Computed properties of Sn2Ge2S3Se4Te (P3m1)

This crystal was built from Sn4S3Se4Te (P3m1; itself made from SnS2 by substitution) by making a 2 + 2 superlattice of Sn and Ge (0001) planes (on the ordered crystal's own axes).

Structure relaxed by r2SCAN+D3(BJ) in the program VASP. Also run on that structure: LDA (GPAW). Relaxed separately: rev-vdW-DF2 (VASP).

Computing times, on virtual CPUs of a shared Intel Xeon server
Method | k-points | One run
r2SCAN+D3(BJ) (VASP) | 10×10×2 | not given
r2SCAN+D3(BJ) (GPAW) | 10×10×2 | 14 min on 8 CPUs
rev-vdW-DF2 (VASP) | 10×10×2 | not given
LDA (GPAW) | 10×10×2 | 5.3 min on 2 CPUs
r2SCAN (GPAW) | 10×10×2 | 15 min on 8 CPUs
One run is the wall time to compute the 12-atom cell from scratch, at fixed geometry with those k-points, plus any analysis of its bands, orbitals and charges, which differs between methods.

The formation energy's elemental references include the S8 molecule. The density of states is a broadened average over interpolated bands, and can be 20% or more from the value at the Fermi level itself.

The crystal is trigonal (P3m1). Its primitive cell in extended XYZ format, in Å:
12
Lattice="3.6735 0 0 -1.8368 3.1814 0 0 0 24.5011" pbc="T T T"
S 0 2.121 3.326
S 1.837 1.06 12.239
S 1.837 1.06 18.027
Se 0 0 9.273
Se 1.837 1.06 0.238
Se 1.837 1.06 6.337
Se 0 2.121 15.021
Ge 0 2.121 7.811
Ge 0 0 13.562
Sn 0 0 1.87
Sn 0 2.121 19.483
Te 0 0 21.444

Formation energy (eV/atom): r2SCAN+D3(BJ) gives −0.264, rev-vdW-DF2 gives −0.223
Volume per atom (Å³): r2SCAN+D3(BJ) gives 23.86, rev-vdW-DF2 gives 23.79
Density of states within 0.4 eV of E_F (states/eV per atom): r2SCAN+D3(BJ) gives 0.18, rev-vdW-DF2 gives 0.34, LDA gives 0.30

It has no band gap in r2SCAN+D3(BJ).